Crystal record: Sn3Se4 (P21/c)

Sn3Se4 was modelled from Sn3O4 (P21/c) by replacing O by Se.

r2SCAN+rVV10: meta-GGA DFT (our DFT code), gave the structure
rVV10: plane-wave DFT (our DFT code), relaxed for itself
LDA: plane-wave DFT (VASP), at the r2SCAN+rVV10 geometry

Computing times, on virtual CPUs of a shared AMD EPYC server
Method | k-points | One run
r2SCAN+rVV10 (our DFT code) | 3×5×4 | 59 s on 2 CPUs
r2SCAN+rVV10 (VASP) | 3×5×4 | not given
rVV10 (our DFT code) | 3×5×4 | 62 s on 1 CPU
LDA (VASP) | 3×5×4 | not given
r2SCAN (our DFT code) | 3×5×4 | 79 s on 1 CPU
MS0 (VASP) | 3×5×4 | not given
HSE06 (VASP) | 2×3×3 | not given
N12-SX (VASP) | 2×3×3 | not given
One run is the wall time to compute the 14-atom cell from scratch, at fixed geometry with those k-points, plus any analysis of its bands, orbitals and charges, which differs between methods.

An atom moved by 1.2 Å as the cell relaxed, so its bonds may not be those that it was built with. The cell's proportions changed by 68% as it relaxed. The density of states is a broadened average over interpolated bands, and can be 20% or more from the value at the Fermi level itself.

data_Sn3Se4
_symmetry_space_group_name_H-M 'P21/c'
_symmetry_Int_Tables_number 14
_cell_length_a 7.165
_cell_length_b 7.08
_cell_length_c 7.42
_cell_angle_alpha 90
_cell_angle_beta 98.97
_cell_angle_gamma 90
loop_
_atom_site_label
_atom_site_fract_x
_atom_site_fract_y
_atom_site_fract_z
Se1 0.1504 0.1929 0.3244
Se2 0.6832 0.1954 0.0252
Sn1 0 0 0
Sn2 0.4157 0.4278 0.2247

At 0 K, rVV10 finds no imaginary vibration at the zone centre.

Property | Method and value
Formation energy (eV/atom) | r2SCAN+rVV10 gives −0.353, rVV10 gives −0.318
Volume per atom (Å³) | r2SCAN+rVV10 gives 26.56, rVV10 gives 28.06
Bulk modulus (GPa) | rVV10 gives 35
Density of states within 0.4 eV of E_F (states/eV per atom) | r2SCAN+rVV10 gives 0.28, rVV10 gives 0.48, LDA gives 0.37
Shear modulus (GPa) | rVV10 gives 12
Highest phonon at Γ (cm⁻¹) | rVV10 gives 163

It has no band gap in r2SCAN+rVV10, and the states at the Fermi level are mainly Se p and Sn s.